LiGaAsI (P3m1)

The starting structure is that of LiCrS2 (P-3m1), with S replaced by equal parts of As and I and Cr replaced by Ga in one ordered arrangement.

Method
Structure relaxed by PBE+D3(BJ) in the program GPAW. Also run on that structure: G0W0@LDA (ABINIT). Relaxed separately: the machine-learned potential MACE-MPA-0+D3(BJ).

Computing times, on virtual CPUs of a shared server
Method | k-points | One run
PBE+D3(BJ) (GPAW) | 8×8×4 | 41 s on 2 CPUs
r2SCAN+rVV10 (VASP) | 8×8×4 | not given
HSE06@PBE (GPAW) | 4×4×2 | 30 s on 1 CPU
G0W0@LDA (ABINIT) | 4×4×2 | not given
MACE-MPA-0+D3(BJ) | n/a | under 1 s on 1 CPU
One run is the wall time to compute the 4-atom cell from scratch, at fixed geometry with those k-points, plus any analysis of its bands, orbitals and charges, which differs between methods.

A machine-learned potential finds that this structure, once disturbed, distorts and gains at least 117 meV per atom. The G0W0@LDA gap is rough, as its k-mesh is coarse. Spin-orbit coupling is left out of the properties listed below, though the crystal holds I. The formation energy's elemental references include the I2 molecule.

Structure
The crystal is trigonal (P3m1). Its primitive cell in JSON:
{"lattice_angstrom": [[4.0003, 0.0, 0.0], [-2.0001, 3.4643, 0.0], [0.0, 0.0, 6.9695]], "species": ["Li", "Ga", "As", "I"], "fractional": [[0.0, 0.0, 0.4928], [0.0, 0.0, 0.9199], [0.6667, 0.3333, 0.7962], [0.3333, 0.6667, 0.2911]]}

Properties
Band gap (eV): PBE+D3(BJ) gives 0.76, G0W0@LDA gives 1.08
Formation energy (eV/atom): PBE+D3(BJ) gives −0.631, MACE-MPA-0+D3(BJ) gives −0.594
Volume per atom (Å³): PBE+D3(BJ) gives 24.15, MACE-MPA-0+D3(BJ) gives 23.31
Highest TO phonon at Γ (cm⁻¹): PBE+D3(BJ) gives 311, MACE-MPA-0+D3(BJ) gives 279

In PBE+D3(BJ) the gap is indirect; the valence edge is mainly As p and Ga p; the conduction edge is mainly Ga s, Ga p and As p.

Stability
At 0 K, PBE+D3(BJ) finds a vibration that is very soft or unstable.